Relaxed structures: AgInS2

The amount of Sn in AgInS2 was varied, by putting it in place of one In atom in cells of 28 and 16 atoms. In each cell the atoms and the lattice relaxed.

AgInS2 (R3m), relaxed in PBEsol:
{"group": "R3m", "cell": {"a": 3.832, "c": 20.157}, "sites": [["Ag", "3a", 0, 0, 0.9983], ["In", "3a", 0, 0, 0.849], ["S", "3a", 0, 0, 0.1171], ["S", "3a", 0, 0, 0.5939]]}

Sn substituting for In in AgInS2 (R3m), 14.3% Sn, relaxed in PBEsol:
{"group": "R3", "cell": {"a": 10.101, "c": 20.371}, "sites": [["Ag", "3a", 0, 0, 0.9996], ["Ag", "9b", 0.0349, 0.8024, 0.667], ["Ag", "9b", 0.1466, 0.4303, 0.002], ["In", "9b", 0.0462, 0.8091, 0.8171], ["In", "9b", 0.1431, 0.4283, 0.1513], ["S", "3a", 0, 0, 0.4071], ["S", "3a", 0, 0, 0.8824], ["S", "9b", 0.046, 0.808, 0.0717], ["S", "9b", 0.0477, 0.8095, 0.5497], ["S", "9b", 0.1405, 0.4289, 0.4066], ["S", "9b", 0.1407, 0.4256, 0.8849], ["Sn", "3a", 0, 0, 0.1517]]}

Sn substituting for In in AgInS2 (R3m), 25% Sn, relaxed in PBEsol:
{"group": "R3m", "cell": {"a": 7.629, "c": 20.659}, "sites": [["Ag", "3a", 0, 0, 0.9958], ["Ag", "9b", 0.2042, 0.4085, 0.3323], ["In", "9b", 0.0067, 0.5034, 0.1492], ["S", "3a", 0, 0, 0.4106], ["S", "3a", 0, 0, 0.8789], ["S", "9b", 0.1693, 0.3386, 0.2193], ["S", "9b", 0.1712, 0.3423, 0.7408], ["Sn", "3a", 0, 0, 0.1566]]}
